Ti3N (R-3c)

The starting structure is a calculated one, made by putting other elements into a structure from the Materials Project or the Crystallography Open Database and relaxing it with the learned potential PET-OMat.

r2SCAN: meta-GGA DFT, gave the structure
HSE06: hybrid DFT, relaxed for itself

Computing times, on virtual CPUs of a shared Intel Xeon server
Method | k-points | One run
r2SCAN | 9×9×9 | 87 s on 1 CPU
r2SCAN+SOC | 9×9×9 | 1.8 min on 2 CPUs
HSE06 | 7×7×7 | 77 s on 4 CPUs
HISS | 7×7×7 | 82 s on 4 CPUs
PBEsol+DMFT (w2dynamics) | 8×8×8 | not given
One run is the wall time to compute the 8-atom cell from scratch, at fixed geometry with those k-points, plus any analysis of its bands, orbitals and charges, which differs between methods. DMFT's k-points and times are for primitive cells, which can have fewer atoms, and one run covers its bands and all the iterations of its loop.

The resistivity is only the part that phonons cause in a perfect, ordered crystal, by the Boltzmann equation with harmonic phonons and no thermal expansion. In tests, half of 74 compounds measured 1.1 to 2 times r2SCAN's value, or 1.2 to 2.1 times PBEsol's, in part from their defects. A quarter measured more, carbides often several times as much, and a few about a third less than was computed. With a mean free path under about 3 nm a real metal's resistivity begins to saturate. That is left out, and may be why PBEsol puts titanium's and vanadium's about 25% high. Vanadium's is 60% high in r2SCAN, which makes its coupling too strong. The mean over directions is the inverse of the mean conductivity, and is near a polycrystal's value. HSE06 tends to make a metal's bands too wide and its moments too large, so a GGA is often nearer to measurement.

The crystal is trigonal (R-3c). Its primitive cell in JSON:
{"lattice_angstrom": [[2.566, 1.4815, 4.827], [-2.566, 1.4815, 4.827], [0.0, -2.9629, 4.827]], "species": ["N", "N", "Ti", "Ti", "Ti", "Ti", "Ti", "Ti"], "fractional": [[0.5, 0.5, 0.5], [0.0, 0.0, 0.0], [0.0963, 0.4037, 0.75], [0.9037, 0.5963, 0.25], [0.75, 0.0963, 0.4037], [0.25, 0.9037, 0.5963], [0.4037, 0.75, 0.0963], [0.5963, 0.25, 0.9037]]}

Formation energy (eV/atom): r2SCAN gives −1.079, HSE06 gives −1.058
Volume per atom (Å³): r2SCAN gives 13.76, HSE06 gives 13.56
Resistivity from phonons at 300 K (mean over directions), in μΩ cm: r2SCAN gives 84.9

It has no band gap in r2SCAN, and the states at the Fermi level are mainly Ti d. It has none in HSE06 or HISS either. Dynamical mean-field theory (PBEsol+DMFT in w2dynamics; U = 4.6 eV and J = 0.57 eV on Ti d; a static U of 6 eV on N p) describes the paramagnet at 600 K. Such results depend on U and J, and some true Mott insulators stay metals. The paramagnet is a Fermi liquid. It has a mass enhancement of 1.2 and no large unscreened d moment.

At 0 K, r2SCAN finds no imaginary vibration in a supercell of 64 atoms.